Computed properties of BaMgAu2Al2 (P-3m1)

The starting structure is a calculated one from the Alexandria database (agm004754327).

How was it computed?
Our DFT code relaxed the cell in r2SCAN, with our DFT code's soft PAW datasets, plane waves to 500 eV, Gaussian smearing of 0.1 eV. A copy was also relaxed with PBEsol (our DFT code).

Computing times, on virtual CPUs of a shared AMD EPYC server
Method | k-points | One run
r2SCAN (our DFT code) | 9×9×5 | 38 s on 1 CPU
PBEsol (our DFT code) | 9×9×5 | 20 s on 1 CPU
MGGAC (VASP) | 9×9×5 | not given
r2SCAN+D3(BJ) (GPAW) | 9×9×5 | not given
HSE06 (our DFT code) | 7×7×4 | 68 s on 2 CPUs
One run is the wall time to compute the 6-atom cell from scratch, at fixed geometry with those k-points, plus any analysis of its bands, orbitals and charges, which differs between methods.

The plasma energy is the unscreened one, from the bands' slopes on the Fermi surface, which was sampled on a fine grid of its own, and not on the k-mesh. It is not the plasmon's energy, which is shifted by transitions between bands. Among metals that have been measured, Drude fits to optical data mostly come within 10% of such values for simple and noble metals. They are up to about 40% lower for transition metals and their compounds, and lower still for strongly correlated ones. The mean over directions is a root mean square, and can be far from the value in any one direction: here the values in the basal plane and along c differ by a factor of up to 5.8. In so anisotropic a metal, the value for the direction that conducts least is rough, and can be off twofold or more. Spin-orbit coupling can matter with Au: in tests on metals with 5d elements, it lowered the plasma energy by 5% typically and 17% at most. The resistivity is only the part that phonons cause in a perfect, ordered crystal, by the Boltzmann equation with harmonic phonons and no thermal expansion. In tests, half of 74 compounds measured 1.1 to 2 times r2SCAN's value, or 1.2 to 2.1 times PBEsol's, in part from their defects. A quarter measured more, carbides often several times as much, and a few about a third less than was computed. Spin-orbit coupling is left out, and can matter with Au: in tests with Ta, W, Re, Ir and Pt, leaving it out put the resistivity 4 to 36% low. The mean over directions is the inverse of the mean conductivity, and is near a polycrystal's value.

Where are the atoms?
The crystal is trigonal (P-3m1). Its primitive cell in POSCAR format:
BaMgAu2Al2
1.0
4.5028 0 0
-2.2514 3.8995 0
0 0 7.9212
Mg Al Ba Au
1 2 1 2
Direct
0 0 0.5
0.3333 0.6667 0.672
0.6667 0.3333 0.328
0 0 0
0.3333 0.6667 0.3235
0.6667 0.3333 0.6765

What does the calculation predict?
Method | Formation energy (eV/atom) | Volume per atom (Å³) | Resistivity from phonons at 300 K (mean over directions), in μΩ cm | Drude plasma energy (mean over directions), in eV
r2SCAN | −0.629 | 23.18 | 14.1 | 5.01
PBEsol | −0.583 | 22.64 | 16.7 | 4.90

It has no band gap in r2SCAN. It has none in HSE06 either.

What is known of its stability?
At 0 K, r2SCAN finds no imaginary vibration in a supercell of 108 atoms.